Relaxed structures: TiAlO3

Biaxial strain was applied to TiAlO3 in the (0001) plane. Positive strain is tensile. The atoms and the rest of the lattice relaxed, so that the only stress is the imposed one.

TiAlO3 (R-3), spin-polarized, relaxed in r2SCAN+D3(BJ)-ATM:
{"group": "R-3", "cell": {"a": 4.885, "c": 13.734}, "sites": [["Al", "6c", 0, 0, 0.1519], ["O", "18f", 0.0171, 0.3684, 0.4217], ["Ti", "6c", 0, 0, 0.3517]]}

TiAlO3 (R-3), -0.5% biaxial strain in the (0001) plane, spin-polarized, relaxed in r2SCAN:
{"group": "R-3", "cell": {"a": 4.87, "c": 13.812}, "sites": [["Al", "6c", 0, 0, 0.1522], ["O", "18f", 0.0169, 0.3679, 0.4218], ["Ti", "6c", 0, 0, 0.3513]]}

TiAlO3 (R-3), -0.5% biaxial strain in the (0001) plane, spin-polarized, relaxed in PBEsol:
{"group": "R-3", "cell": {"a": 4.863, "c": 13.799}, "sites": [["Al", "6c", 0, 0, 0.1521], ["O", "18f", 0.0157, 0.3156, 0.7549], ["Ti", "6c", 0, 0, 0.3506]]}

TiAlO3 (R-3), -0.5% biaxial strain in the (0001) plane, spin-polarized, relaxed in r2SCAN+D3(BJ)-ATM:
{"group": "R-3", "cell": {"a": 4.861, "c": 13.785}, "sites": [["Al", "6c", 0, 0, 0.1522], ["O", "18f", 0.0168, 0.649, 0.4218], ["Ti", "6c", 0, 0, 0.3513]]}

TiAlO3 (R-3), +0.5% biaxial strain in the (0001) plane, spin-polarized, relaxed in r2SCAN+D3(BJ)-ATM:
{"group": "R-3", "cell": {"a": 4.909, "c": 13.682}, "sites": [["Al", "6c", 0, 0, 0.1515], ["O", "18f", 0.0174, 0.6485, 0.4216], ["Ti", "6c", 0, 0, 0.352]]}

TiAlO3 (R-3), +1% biaxial strain in the (0001) plane, spin-polarized, relaxed in r2SCAN+D3(BJ)-ATM:
{"group": "R-3", "cell": {"a": 4.934, "c": 13.631}, "sites": [["Al", "6c", 0, 0, 0.1511], ["O", "18f", 0.0177, 0.3694, 0.4215], ["Ti", "6c", 0, 0, 0.3524]]}

TiAlO3 (R-3), +1% biaxial strain in the (0001) plane, other dimensions held, spin-polarized, relaxed in r2SCAN:
{"group": "R-3", "cell": {"a": 4.944, "c": 13.762}, "sites": [["Al", "6c", 0, 0, 0.1512], ["O", "18f", 0.0178, 0.6486, 0.4216], ["Ti", "6c", 0, 0, 0.3519]]}

TiAlO3 (R-3), +1% biaxial strain in the (0001) plane, other dimensions held, spin-polarized, relaxed in PBEsol:
{"group": "R-3", "cell": {"a": 4.936, "c": 13.745}, "sites": [["Al", "6c", 0, 0, 0.1512], ["O", "18f", 0.0161, 0.3147, 0.7546], ["Ti", "6c", 0, 0, 0.3512]]}

TiAlO3 (R-3), +1% biaxial strain in the (0001) plane, other dimensions held, spin-polarized, relaxed in r2SCAN+D3(BJ)-ATM:
{"group": "R-3", "cell": {"a": 4.934, "c": 13.734}, "sites": [["Al", "6c", 0, 0, 0.1513], ["O", "18f", 0.0177, 0.3691, 0.4216], ["Ti", "6c", 0, 0, 0.352]]}
